Relaxed structures from a DFT study of Sb on Nb's site in LiNbO3 (R3c)

They can include metastable forms and reference structures, such as a clean host or a free molecule. Learned potentials proposed many of the starting structures, and made any amorphous part.

A periodic cell (Li16Nb15O48Sb, charge +3, atomic moments summing to 0.9 μB), relaxed in r2SCAN:
80
Lattice="-5.1376 -8.8986 0 -10.2753 0 0 -5.1376 -2.9662 -9.2559" pbc="T T T"
Li -12.822 -7.451 -9.251
O -10.617 -10.208 -9.243
Li -7.71 -7.405 -9.249
Nb -17.712 -10.38 -8.824
Nb -15.464 -6.006 -8.572
Nb -10.327 -5.96 -8.556
Nb -12.944 -10.412 -8.466
O -9.72 -10.346 -8.229
O -17.378 -8.884 -7.723
O -12.227 -8.857 -7.67
O -9.32 -7.305 -7.674
O -11.996 -6.124 -7.676
O -6.841 -6.147 -7.691
O -9.643 -4.375 -7.722
O -14.823 -4.292 -7.714
O -11.918 -2.825 -7.689
O -14.592 -10.545 -7.649
O -14.463 -7.302 -7.65
O -6.805 -2.892 -7.523
Li -12.911 -4.403 -7.049
Li -15.483 -8.885 -6.884
Li -7.812 -4.55 -6.943
Li -10.4 -8.799 -6.84
Nb -7.761 -7.47 -6.254
Sb -5.26 -3.099 -6.275
Nb -12.894 -7.42 -6.234
Nb -10.282 -2.996 -6.245
O -13.775 -3.139 -5.493
O -16.116 -10.374 -5.356
O -10.963 -10.365 -5.435
O -8.75 -8.843 -5.416
O -16.349 -7.672 -5.393
O -11.208 -7.632 -5.38
O -11.289 -4.4 -5.407
O -8.644 -3.205 -5.35
O -13.87 -8.788 -5.349
O -13.592 -5.9 -5.323
O -8.404 -5.927 -5.342
O -6.155 -4.49 -5.327
Li -15.443 -6.065 -4.771
Li -10.271 -6.01 -4.692
Li -12.902 -1.524 -4.734
Li -7.71 -1.513 -4.674
Nb -12.76 -4.442 -4.061
Nb -10.302 -8.955 -3.97
Nb -15.447 -8.953 -3.94
Nb -7.638 -4.522 -3.934
O -11.974 -9.135 -3.103
O -6.834 -9.091 -3.064
O -9.634 -7.375 -3.093
O -11.867 -5.766 -3.055
O -4.255 -4.504 -3.077
O -7.03 -2.956 -3.066
O -12.185 -2.901 -3.113
O -14.819 -7.374 -2.999
O -9.382 -4.638 -3.048
O -9.304 -1.391 -3.041
O -4.154 -1.344 -3.018
O -6.737 -5.867 -2.93
Li -12.849 -7.451 -2.519
Li -7.791 -7.501 -2.456
Li -10.295 -2.955 -2.346
Li -5.158 -2.857 -2.323
Nb -4.916 -5.733 -1.816
Nb -10.142 -5.878 -1.722
Nb -7.716 -1.539 -1.652
Nb -2.561 -1.535 -1.654
O -13.585 -6.074 -0.894
O -13.494 -8.847 -0.775
O -11.121 -7.381 -0.783
O -11.154 -1.775 -0.796
O -6.033 -1.729 -0.777
O -8.168 -8.787 -0.726
O -8.524 -6.183 -0.749
O -10.925 -4.466 -0.7
O -5.816 -4.491 -0.695
O -8.698 -2.845 -0.698
O -3.577 -2.831 -0.738
Li -10.12 -0.339 -0.158
Li -5.031 -0.144 -0.106

A periodic cell (Li38Nb37O114Sb), relaxed in r2SCAN:
190
Lattice="7.7065 10.3818 4.6279 12.8441 -1.4831 -4.6279 -5.1376 11.8649 -4.6279" pbc="T T T"
O 8.376 8.976 -7.634
O 6.155 10.506 -7.634
O 8.591 11.666 -7.633
Li 5.147 8.884 -6.919
Li 10.285 8.897 -6.91
Li 7.702 13.348 -6.912
Sb 7.707 10.382 -6.322
Nb 10.281 5.931 -6.234
Nb 2.567 10.38 -6.234
Nb 10.275 14.836 -6.233
O 12.162 3.027 -5.363
O 9.28 4.568 -5.365
O 6.811 5.751 -5.364
O 11.955 5.756 -5.359
O 4.458 7.468 -5.37
O 9.589 7.462 -5.36
O 1.575 9.016 -5.361
O 6.704 9.01 -5.376
O 11.856 9.024 -5.369
O -0.892 10.204 -5.36
O 4.235 10.22 -5.351
O 9.395 10.202 -5.372
O 1.885 11.927 -5.365
O 7.02 11.937 -5.376
O 12.167 11.923 -5.365
O 4.142 13.475 -5.366
O 9.298 13.471 -5.356
O 6.808 14.655 -5.367
O 11.955 14.653 -5.362
O 9.591 16.376 -5.362
O 11.85 17.917 -5.362
Li 10.276 2.973 -4.622
Li 2.578 7.416 -4.62
Li 7.695 7.432 -4.641
Li 12.842 7.423 -4.619
Li 10.268 11.85 -4.64
Li 0.006 11.865 -4.622
Li 5.156 11.87 -4.645
Li 7.705 16.309 -4.619
Li 12.842 16.313 -4.622
Nb 10.273 0.018 -3.925
Nb 7.708 4.454 -3.925
Nb 12.854 4.45 -3.925
Nb -0.002 8.892 -3.926
Nb 5.177 8.912 -3.941
Nb 10.246 8.927 -3.941
Nb -2.552 13.343 -3.924
Nb 2.573 13.346 -3.925
Nb 7.699 13.309 -3.941
Nb 12.841 13.348 -3.924
Nb 10.272 17.805 -3.925
Nb 15.401 17.787 -3.925
O 10.96 1.544 -3.054
O 8.7 3.09 -3.051
O 11.172 4.272 -3.051
O 11.266 7.558 -3.054
O 3.482 8.711 -3.055
O 0.685 10.435 -3.05
O -1.572 11.985 -3.054
O 0.895 13.167 -3.051
O 8.374 14.875 -3.055
O 13.527 14.888 -3.051
O 11.265 16.437 -3.05
O 13.734 17.617 -3.055
O 8.607 -0.177 -3.049
O 5.822 1.541 -3.042
O 3.56 3.085 -3.041
O 13.839 3.084 -3.044
O 6.029 4.268 -3.045
O 3.256 5.985 -3.049
O 8.392 5.992 -3.047
O 13.529 5.993 -3.049
O 0.997 7.536 -3.049
O 6.138 7.532 -3.049
O -1.679 8.719 -3.046
O 8.595 8.723 -3.033
O 13.741 8.723 -3.049
O 5.83 10.44 -3.03
O 10.961 10.448 -3.049
O 16.101 10.439 -3.041
O 3.563 11.985 -3.047
O 8.699 11.98 -3.032
O 13.839 11.985 -3.044
O 6.023 13.164 -3.05
O 11.167 13.168 -3.047
O 16.306 13.168 -3.042
O -1.884 14.882 -3.049
O 3.254 14.891 -3.045
O 0.994 16.437 -3.041
O 6.125 16.436 -3.049
O 16.4 16.441 -3.048
O 3.461 17.621 -3.041
O 8.597 17.616 -3.05
O 10.964 19.34 -3.044
Li 7.708 1.487 -2.305
Li 0.004 5.935 -2.305
Li 5.141 5.935 -2.306
Li 10.28 5.945 -2.314
Li 15.412 5.934 -2.305
Li 2.579 10.373 -2.314
Li 7.709 10.382 -2.298
Li 12.843 10.382 -2.306
Li 0.005 14.83 -2.305
Li 5.14 14.829 -2.306
Li 10.264 14.828 -2.314
Li 15.411 14.83 -2.305
Li 7.708 19.278 -2.305
Nb -0.002 2.968 -1.607
Nb 5.139 2.97 -1.609
Nb 10.272 2.98 -1.608
Nb 2.581 7.426 -1.619
Nb 7.703 7.417 -1.609
Nb 12.83 7.422 -1.618
Nb 17.982 7.413 -1.608
Nb 0.013 11.863 -1.607
Nb 5.141 11.869 -1.609
Nb 10.277 11.861 -1.608
Nb 15.411 11.865 -1.609
Nb 2.572 16.313 -1.609
Nb 7.71 16.3 -1.619
Nb 12.836 16.305 -1.608
Nb 5.14 20.767 -1.607
O 1.886 0.062 -0.727
O 4.138 1.605 -0.721
O 1.667 2.781 -0.712
O 6.812 2.792 -0.731
O 4.454 4.507 -0.732
O 9.586 4.517 -0.733
O 1.581 6.061 -0.737
O 6.711 6.051 -0.731
O 11.846 6.055 -0.734
O 4.25 7.238 -0.728
O 9.38 7.239 -0.73
O 14.511 7.239 -0.735
O 1.89 8.961 -0.735
O 7.024 8.958 -0.726
O 12.16 8.962 -0.73
O 17.312 8.953 -0.715
O 4.146 10.505 -0.732
O 9.282 10.502 -0.725
O 14.423 10.503 -0.73
O 19.555 10.501 -0.728
O 1.687 11.69 -0.731
O 6.815 11.688 -0.723
O 11.955 11.687 -0.729
O 17.092 11.681 -0.719
O 4.454 13.41 -0.731
O 9.594 13.405 -0.732
O 14.729 13.403 -0.734
O 6.71 14.948 -0.73
O 11.847 14.941 -0.732
O 1.579 14.952 -0.733
O 4.245 16.14 -0.729
O 9.384 16.132 -0.732
O 7.029 17.848 -0.738
O 1.891 17.862 -0.722
O 4.142 19.415 -0.714
O 1.678 20.584 -0.726
Li 2.568 4.453 0.009
Li 7.705 4.452 0.013
Li 5.14 8.902 0.01
Li 10.275 8.9 0.011
Li 15.414 8.896 0.009
Li 7.709 13.348 0.011
Li 12.846 13.345 0.013
Li 2.574 13.351 0.013
Li 5.143 17.8 0.009
Nb 5.14 5.935 0.707
Nb 10.274 5.938 0.706
Nb 2.575 10.383 0.706
Nb 7.707 10.383 0.709
Nb 12.844 10.382 0.707
Nb 5.139 14.83 0.707
Nb 10.273 14.828 0.707
O 3.463 5.753 1.579
O 5.825 7.474 1.586
O 10.958 7.477 1.587
O 3.566 9.019 1.587
O 8.7 9.021 1.589
O 13.837 9.02 1.579
O 6.031 10.201 1.588
O 11.167 10.203 1.587
O 8.39 11.923 1.589
O 6.131 13.467 1.587
O 8.597 14.648 1.587
O 5.823 16.371 1.579
Li 7.709 7.418 2.328
Li 5.14 11.863 2.328
Li 10.274 11.866 2.329
Li 7.707 10.383 4.597

A periodic cell (Li38Nb37O114Sb, charge +2), relaxed in r2SCAN:
190
Lattice="7.7065 10.3818 4.6279 12.8441 -1.4831 -4.6279 -5.1376 11.8649 -4.6279" pbc="T T T"
O 8.293 11.915 -8.201
O 8.347 9.042 -7.714
O 6.055 10.461 -7.555
Li 10.25 8.949 -6.96
Li 5.077 8.849 -6.906
Li 7.662 13.419 -6.94
Sb 7.607 10.297 -6.322
Nb 10.289 5.949 -6.248
Nb 2.56 10.351 -6.22
Nb 10.281 14.832 -6.248
O 9.355 10.244 -5.493
O 7.041 11.931 -5.456
O 12.181 3.005 -5.357
O 9.298 4.563 -5.37
O 6.822 5.741 -5.382
O 11.956 5.761 -5.373
O 4.447 7.444 -5.37
O 9.568 7.467 -5.38
O 6.69 8.929 -5.355
O 1.577 8.996 -5.357
O 11.827 9.04 -5.403
O -0.86 10.197 -5.379
O 4.234 10.193 -5.351
O 1.904 11.925 -5.37
O 12.174 11.934 -5.38
O 4.143 13.479 -5.357
O 9.288 13.455 -5.404
O 6.813 14.65 -5.382
O 11.961 14.643 -5.385
O 9.609 16.378 -5.369
O 11.867 17.946 -5.363
O 12.485 0.118 -4.731
Li 0.068 11.831 -4.65
Li 10.257 11.844 -4.704
Li 5.165 11.861 -4.665
Li 10.315 2.954 -4.634
Li 2.57 7.416 -4.62
Li 7.699 7.407 -4.636
Li 12.829 7.444 -4.635
Li 7.715 16.297 -4.63
Li 12.834 16.291 -4.65
Nb -2.401 13.376 -4.128
Nb 7.768 4.46 -3.957
Nb 10.244 8.921 -3.974
Nb 7.713 13.303 -3.962
Nb 15.398 17.746 -3.957
Nb 10.249 0.013 -3.876
Nb 12.852 4.468 -3.923
Nb -0.007 8.888 -3.929
Nb 5.165 8.893 -3.923
Nb 2.583 13.33 -3.922
Nb 12.852 13.334 -3.927
Nb 10.267 17.799 -3.932
O 5.837 1.547 -3.065
O 3.575 3.08 -3.072
O 13.849 3.112 -3.058
O 6.04 4.286 -3.073
O 11.172 4.279 -3.054
O 3.267 5.976 -3.053
O 8.405 5.992 -3.055
O 13.536 6.013 -3.063
O 1.001 7.541 -3.056
O 11.256 7.584 -3.073
O -1.69 8.719 -3.059
O 3.466 8.703 -3.054
O 8.596 8.731 -3.051
O 13.737 8.73 -3.065
O 0.663 10.449 -3.07
O 16.091 10.444 -3.073
O 10.942 10.46 -3.098
O -1.639 12.027 -3.071
O 8.7 11.976 -3.052
O 6.034 13.137 -3.079
O 0.88 13.169 -3.08
O 11.175 13.178 -3.054
O -1.927 14.867 -3.072
O 8.374 14.863 -3.071
O 13.536 14.891 -3.074
O 11.281 16.443 -3.066
O 16.403 16.438 -3.05
O 13.742 17.629 -3.057
O 10.957 19.359 -3.069
O 8.612 -0.157 -3.025
O 10.932 1.568 -3.049
O 8.695 3.088 -3.048
O 6.133 7.522 -3.033
O 5.835 10.428 -3.043
O 3.559 11.983 -3.035
O 13.862 11.997 -3.025
O 16.346 13.152 -3.038
O 3.261 14.885 -3.039
O 1.009 16.439 -3.04
O 6.136 16.427 -3.045
O 3.481 17.621 -3.029
O 8.604 17.608 -3.05
Li 10.261 14.829 -2.371
Li 7.709 1.485 -2.286
Li 15.42 5.937 -2.32
Li 0.016 5.999 -2.317
Li 5.158 5.964 -2.302
Li 10.293 5.961 -2.32
Li 2.572 10.371 -2.329
Li 7.719 10.387 -2.317
Li 12.839 10.385 -2.337
Li 0.005 14.836 -2.304
Li 5.158 14.802 -2.31
Li 15.42 14.804 -2.327
Li 7.725 19.261 -2.321
Nb 5.225 3.049 -1.69
Nb 0.183 3.119 -1.715
Nb 10.273 2.982 -1.604
Nb 2.586 7.43 -1.615
Nb 7.72 7.422 -1.613
Nb 12.847 7.42 -1.625
Nb 18.013 7.397 -1.635
Nb 15.46 11.847 -1.613
Nb 0.008 11.873 -1.629
Nb 5.158 11.855 -1.614
Nb 10.293 11.858 -1.631
Nb 2.609 16.28 -1.606
Nb 7.712 16.287 -1.617
Nb 12.867 16.325 -1.639
Nb 5.187 20.731 -1.648
O 1.83 2.898 -0.853
O 1.951 0.076 -0.813
O 4.203 1.596 -0.763
O 1.57 6.068 -0.754
O 12.183 8.971 -0.753
O 17.192 11.629 -0.753
O 11.975 11.675 -0.762
O 11.877 14.924 -0.754
O 9.399 16.119 -0.754
O 1.714 20.543 -0.777
O 6.827 2.802 -0.742
O 4.481 4.507 -0.741
O 9.585 4.523 -0.727
O 6.728 6.056 -0.73
O 11.857 6.059 -0.745
O 4.25 7.235 -0.728
O 9.392 7.242 -0.733
O 14.527 7.242 -0.748
O 1.888 8.969 -0.741
O 7.035 8.958 -0.723
O 17.488 9.021 -0.737
O 4.153 10.502 -0.736
O 9.298 10.514 -0.72
O 14.48 10.491 -0.725
O 1.671 11.693 -0.743
O 6.83 11.679 -0.732
O 4.493 13.395 -0.716
O 9.604 13.391 -0.73
O 14.777 13.384 -0.739
O 1.596 14.945 -0.731
O 6.738 14.923 -0.706
O 4.26 16.112 -0.705
O 7.033 17.833 -0.737
O 1.91 17.853 -0.718
O 4.173 19.433 -0.7
Li 7.739 13.313 -0.063
Li 12.893 13.312 -0.052
Li 2.748 22.016 -0.141
Li 2.6 4.524 0.015
Li 7.718 4.462 0.024
Li 5.147 8.902 -0.015
Li 10.302 8.903 -0.025
Li 15.45 8.87 -0.012
Li 2.593 13.341 0.007
Li 5.154 17.776 -0.001
Nb 10.388 14.84 0.625
Nb 5.166 5.928 0.704
Nb 10.281 5.918 0.697
Nb 2.563 10.372 0.686
Nb 7.721 10.363 0.696
Nb 12.871 10.375 0.688
Nb 5.189 14.788 0.736
O 3.481 5.744 1.566
O 5.839 7.486 1.574
O 10.979 7.473 1.569
O 3.575 9.044 1.602
O 8.708 9.013 1.582
O 13.853 9.021 1.582
O 6.046 10.211 1.572
O 11.193 10.194 1.551
O 8.357 11.911 1.64
O 8.623 14.689 1.566
O 5.836 16.358 1.584
O 6.146 13.42 1.688
Li 5.064 11.82 2.182
Li 10.3 11.832 2.191
Li 7.72 7.413 2.3

A periodic cell (Li38Nb37O114Sb, charge +4), relaxed in r2SCAN:
190
Lattice="7.7065 10.3818 4.6279 12.8441 -1.4831 -4.6279 -5.1376 11.8649 -4.6279" pbc="T T T"
O 8.367 9.065 -7.676
O 6.229 10.536 -7.63
Li 5.084 8.874 -6.911
Li 10.253 8.91 -6.899
Li 7.616 13.513 -6.843
Nb 10.279 5.953 -6.24
Sb 7.6 10.21 -6.207
Nb 2.57 10.322 -6.211
Nb 10.269 14.81 -6.231
O 7.065 11.911 -5.476
O 12.136 3.027 -5.394
O 9.286 4.552 -5.359
O 6.811 5.728 -5.373
O 11.941 5.761 -5.366
O 9.559 7.457 -5.357
O 6.645 8.839 -5.352
O 11.832 9.01 -5.359
O -0.872 10.195 -5.355
O 4.263 10.171 -5.373
O 9.366 10.212 -5.442
O 1.93 11.912 -5.368
O 12.178 11.905 -5.361
O 9.267 13.442 -5.387
O 6.798 14.631 -5.371
O 11.956 14.608 -5.387
O 4.414 7.416 -5.333
O 1.575 8.989 -5.333
O 4.14 13.469 -5.344
O 9.609 16.35 -5.34
O 11.859 17.917 -5.339
O 12.337 0.168 -5.077
Li 10.254 11.829 -4.692
Li 5.162 11.853 -4.66
Li 10.295 2.948 -4.615
Li 2.541 7.391 -4.599
Li 7.683 7.37 -4.566
Li 12.82 7.427 -4.597
Li 0.169 11.743 -4.636
Li 7.691 16.282 -4.621
Li 12.812 16.265 -4.626
O 13.401 0.701 -4.219
Nb -2.214 13.252 -4.154
Nb 7.793 4.449 -3.969
Nb 10.227 0.03 -3.878
Nb 12.819 4.46 -3.911
Nb -0.01 8.875 -3.911
Nb 5.121 8.875 -3.893
Nb 10.243 8.895 -3.93
Nb 2.571 13.32 -3.908
Nb 7.714 13.298 -3.94
Nb 12.835 13.322 -3.907
Nb 10.256 17.78 -3.91
Nb 15.394 17.761 -3.934
O 5.817 1.558 -3.073
O 10.95 1.564 -3.057
O 6.02 4.298 -3.08
O 5.818 10.415 -3.056
O 10.942 10.442 -3.073
O 16.062 10.435 -3.062
O 0.873 13.143 -3.063
O 6.022 13.113 -3.092
O 16.302 13.159 -3.053
O -1.992 14.791 -3.066
O 8.362 14.851 -3.051
O 13.513 14.884 -3.061
O 10.959 19.35 -3.062
O 8.622 -0.164 -3.005
O 3.488 3.062 -2.963
O 8.68 3.067 -3.037
O 13.826 3.129 -3.023
O 11.142 4.271 -3.049
O 3.25 5.965 -3.041
O 8.387 5.976 -3.041
O 13.506 5.999 -3.045
O 0.995 7.527 -3.034
O 6.118 7.515 -3.014
O 11.245 7.558 -3.038
O -1.698 8.702 -3.042
O 3.439 8.696 -3.031
O 8.574 8.713 -3.041
O 13.728 8.714 -3.037
O 0.678 10.421 -3.045
O -1.591 11.924 -3.03
O 3.542 11.957 -3.035
O 8.691 11.964 -3.034
O 13.842 11.982 -3.004
O 11.162 13.168 -3.043
O 3.243 14.881 -3.035
O 0.981 16.419 -3.032
O 6.124 16.426 -3.035
O 11.271 16.425 -3.038
O 16.392 16.438 -3.042
O 3.454 17.625 -3.033
O 8.598 17.601 -3.027
O 13.737 17.632 -3.025
Li 5.143 14.786 -2.409
Li 10.239 14.809 -2.371
Li 7.691 1.456 -2.267
Li 10.278 5.949 -2.289
Li 15.394 5.915 -2.301
Li -0.002 6.044 -2.282
Li 5.144 5.985 -2.317
Li 2.567 10.363 -2.311
Li 7.693 10.374 -2.305
Li 12.827 10.363 -2.323
Li -0.034 14.791 -2.282
Li 15.379 14.812 -2.307
Li 7.708 19.259 -2.304
Nb 5.265 3.096 -1.726
Nb 2.486 16.296 -1.659
Nb 10.252 2.975 -1.59
Nb 2.552 7.407 -1.601
Nb 7.707 7.412 -1.591
Nb 12.838 7.403 -1.596
Nb 17.988 7.374 -1.612
Nb 0.018 11.835 -1.584
Nb 5.123 11.844 -1.615
Nb 10.294 11.834 -1.621
Nb 15.438 11.831 -1.611
Nb 7.705 16.288 -1.602
Nb 12.86 16.334 -1.627
Nb 5.175 20.736 -1.627
O 4.294 1.542 -0.753
O 17.186 11.624 -0.756
O 6.81 11.657 -0.753
O 4.453 13.4 -0.758
O 1.697 20.525 -0.755
O 1.909 0.087 -0.713
O 6.827 2.794 -0.737
O 4.432 4.46 -0.712
O 9.579 4.512 -0.711
O 1.552 6.046 -0.733
O 6.703 6.03 -0.731
O 11.838 6.052 -0.72
O 4.238 7.211 -0.719
O 9.377 7.234 -0.719
O 14.519 7.215 -0.727
O 1.877 8.941 -0.713
O 7.022 8.943 -0.699
O 12.177 8.959 -0.722
O 17.472 8.996 -0.708
O 4.148 10.486 -0.72
O 9.294 10.503 -0.707
O 14.478 10.486 -0.699
O 1.686 11.666 -0.725
O 11.969 11.66 -0.743
O 9.615 13.383 -0.722
O 14.776 13.377 -0.734
O 1.593 14.936 -0.718
O 6.713 14.921 -0.718
O 11.893 14.898 -0.709
O 9.384 16.098 -0.73
O 4.234 16.168 -0.746
O 1.899 17.846 -0.692
O 7.026 17.837 -0.721
O 4.155 19.447 -0.68
O 1.49 2.789 -0.551
Li 7.743 13.284 -0.289
Li 12.931 13.268 -0.1
Li 2.631 22.038 -0.102
Li 7.721 4.456 0.011
Li 15.433 8.847 0.009
Li 5.131 8.898 -0.01
Li 10.284 8.893 -0.014
Li 2.565 13.301 0.007
Li 5.145 17.844 -0.018
Li 2.547 4.519 0.102
Nb 10.421 14.824 0.619
Nb 5.023 14.949 0.581
Nb 5.124 5.941 0.686
Nb 10.269 5.917 0.719
Nb 2.548 10.346 0.708
Nb 7.695 10.373 0.7
Nb 12.867 10.359 0.707
O 3.462 5.711 1.576
O 5.817 7.46 1.588
O 10.95 7.475 1.609
O 3.567 9.021 1.62
O 13.857 9.014 1.601
O 8.706 9.053 1.615
O 6.038 10.21 1.6
O 11.189 10.192 1.593
O 8.355 11.963 1.577
O 6.007 13.399 1.57
O 8.598 14.719 1.578
O 5.815 16.343 1.585
Li 10.234 11.797 2.018
Li 4.99 11.767 2.192
Li 7.716 7.429 2.307
Nb 7.543 13.579 2.623

A periodic cell (Li38Nb37O114Sb, charge -2), relaxed in r2SCAN:
190
Lattice="7.7065 10.3818 4.6279 12.8441 -1.4831 -4.6279 -5.1376 11.8649 -4.6279" pbc="T T T"
Li 7.701 10.383 -9.224
O 6.047 10.469 -7.751
O 8.465 8.904 -7.748
O 8.61 11.78 -7.747
Li 5.146 8.878 -6.919
Li 10.291 8.92 -6.919
Li 7.681 13.354 -6.919
Nb 10.27 5.94 -6.238
Nb 2.577 10.388 -6.238
Sb 7.707 10.385 -6.223
Nb 10.275 14.825 -6.238
O 12.163 3.024 -5.368
O 9.273 4.57 -5.366
O 6.787 5.748 -5.359
O 11.948 5.751 -5.369
O 1.573 9.03 -5.369
O -0.894 10.208 -5.369
O 1.889 11.937 -5.365
O 12.184 11.906 -5.359
O 4.152 13.5 -5.36
O 11.961 14.648 -5.366
O 9.602 16.375 -5.368
O 11.854 17.924 -5.368
O 4.359 7.428 -5.343
O 9.592 7.455 -5.34
O 6.579 8.832 -5.325
O 11.942 8.964 -5.343
O 4.228 10.219 -5.34
O 9.614 10.185 -5.325
O 6.926 12.136 -5.324
O 9.303 13.482 -5.339
O 6.821 14.763 -5.343
Li 10.281 2.978 -4.613
Li 2.547 7.43 -4.597
Li 7.688 7.393 -4.613
Li 12.846 7.394 -4.597
Li 0.006 11.86 -4.613
Li 5.126 11.898 -4.612
Li 10.308 11.865 -4.613
Li 7.728 16.331 -4.597
Li 12.835 16.317 -4.613
Nb 10.259 0.015 -3.926
Nb 7.705 4.454 -3.927
Nb 12.871 4.457 -3.94
Nb -0.009 8.877 -3.94
Nb 5.199 8.891 -3.936
Nb 10.254 8.959 -3.936
Nb 7.668 13.303 -3.935
Nb 12.843 13.348 -3.927
Nb -2.551 13.358 -3.926
Nb 2.572 13.351 -3.927
Nb 10.258 17.82 -3.94
Nb 15.411 17.781 -3.925
O 8.574 -0.155 -3.053
O 3.568 3.08 -3.056
O 8.692 3.102 -3.052
O 13.85 3.086 -3.053
O 6.024 4.278 -3.051
O 11.178 4.284 -3.068
O 8.384 6.001 -3.052
O 13.552 5.989 -3.056
O 0.977 7.522 -3.057
O 11.323 7.535 -3.06
O -1.686 8.715 -3.054
O 3.431 8.678 -3.06
O 0.688 10.429 -3.068
O 16.104 10.452 -3.056
O 3.574 11.991 -3.052
O 13.838 11.98 -3.051
O 0.908 13.174 -3.052
O 11.164 13.162 -3.052
O -1.855 14.903 -3.053
O 3.26 14.896 -3.051
O 8.368 14.941 -3.059
O 13.521 14.878 -3.052
O 11.255 16.441 -3.069
O 16.401 16.406 -3.054
O 3.45 17.624 -3.056
O 8.592 17.645 -3.056
O 10.957 19.353 -3.053
O 5.838 1.548 -3.046
O 10.955 1.564 -3.041
O 3.253 5.957 -3.026
O 6.098 7.514 -2.966
O 8.585 8.73 -3.044
O 13.768 8.742 -3.026
O 10.998 10.426 -2.966
O 5.835 10.451 -3.044
O -1.556 11.983 -3.041
O 8.701 11.973 -3.044
O 6.025 13.215 -2.967
O 16.295 13.185 -3.047
O 0.989 16.422 -3.047
O 6.1 16.456 -3.026
O 13.722 17.608 -3.041
Li 7.719 1.501 -2.3
Li 0.009 5.93 -2.305
Li 5.132 5.922 -2.283
Li 15.414 5.945 -2.305
Li 10.285 5.956 -2.335
Li 2.583 10.367 -2.335
Li 7.707 10.384 -2.289
Li 12.86 10.386 -2.283
Li 0.008 14.817 -2.301
Li 5.13 14.846 -2.283
Li 10.254 14.832 -2.334
Li 15.395 14.836 -2.3
Li 7.699 19.279 -2.305
Nb 0.015 2.97 -1.607
Nb 5.145 2.971 -1.615
Nb 10.309 2.987 -1.606
Nb 7.7 7.416 -1.601
Nb 12.805 7.423 -1.632
Nb 17.975 7.43 -1.607
Nb 2.594 7.451 -1.633
Nb 0 11.83 -1.607
Nb 5.141 11.874 -1.602
Nb 10.281 11.862 -1.601
Nb 15.409 11.872 -1.615
Nb 2.568 16.31 -1.615
Nb 7.723 16.28 -1.632
Nb 12.813 16.336 -1.606
Nb 5.132 20.753 -1.607
O 4.162 1.6 -0.753
O 1.702 2.809 -0.763
O 9.579 4.535 -0.751
O 1.569 6.067 -0.752
O 14.516 7.229 -0.752
O 17.271 8.973 -0.763
O 1.706 11.689 -0.752
O 17.088 11.708 -0.754
O 11.837 14.931 -0.751
O 1.872 17.846 -0.752
O 7.037 17.859 -0.751
O 4.148 19.372 -0.764
O 1.896 0.059 -0.74
O 6.821 2.802 -0.736
O 4.462 4.513 -0.736
O 6.733 6.044 -0.711
O 11.854 6.052 -0.727
O 4.247 7.232 -0.722
O 9.39 7.258 -0.741
O 1.882 8.961 -0.727
O 7.024 8.96 -0.719
O 12.169 8.965 -0.721
O 4.158 10.492 -0.74
O 9.283 10.504 -0.719
O 14.415 10.51 -0.737
O 19.555 10.515 -0.742
O 6.816 11.69 -0.719
O 11.954 11.711 -0.711
O 4.436 13.399 -0.71
O 9.575 13.405 -0.74
O 14.719 13.408 -0.735
O 1.584 14.945 -0.735
O 6.707 14.958 -0.723
O 4.246 16.133 -0.737
O 9.386 16.143 -0.727
O 1.671 20.581 -0.742
Li 7.716 4.449 0.008
Li 2.576 4.471 -0.006
Li 5.138 8.896 0.013
Li 10.281 8.904 0.013
Li 15.394 8.898 -0.006
Li 2.563 13.346 0.008
Li 7.703 13.355 0.013
Li 12.844 13.361 0.008
Li 5.151 17.786 -0.006
Nb 5.141 5.934 0.714
Nb 10.267 5.936 0.696
Nb 2.574 10.392 0.696
Nb 7.707 10.385 0.713
Nb 12.844 10.388 0.714
Nb 5.135 14.832 0.713
Nb 10.28 14.826 0.696
O 3.466 5.769 1.58
O 5.828 7.476 1.579
O 10.957 7.487 1.564
O 3.574 9.021 1.564
O 8.693 9.017 1.584
O 13.826 9.02 1.58
O 6.03 10.216 1.584
O 11.166 10.212 1.579
O 8.4 11.922 1.584
O 6.129 13.467 1.578
O 8.593 14.648 1.564
O 5.83 16.366 1.58
Li 7.702 7.413 2.327
Li 5.136 11.875 2.327
Li 10.284 11.868 2.327
